Relaxed structures: NiTeO

In NiTeO, a fraction x of the Te atoms was replaced by S. Every composition used one cell of 12 atoms with 4 of these sites, and the atoms and the lattice relaxed.

NiTeO (P4/nmm), relaxed in PBEsol (GPAW):
{"group": "P4/nmm", "origin": 2, "cell": {"a": 3.77, "c": 7.318}, "sites": [["Ni", "2c", 0.25, 0.25, 0.9368], ["O", "2a", 0.25, 0.75, 0], ["Te", "2c", 0.25, 0.25, 0.5943]]}

NiSO (P4/nmm), relaxed in PBEsol (GPAW):
{"group": "P4/nmm", "origin": 2, "cell": {"a": 3.602, "c": 5.779}, "sites": [["Ni", "2c", 0.25, 0.25, 0.8967], ["O", "2a", 0.25, 0.75, 0], ["S", "2c", 0.25, 0.25, 0.5152]]}
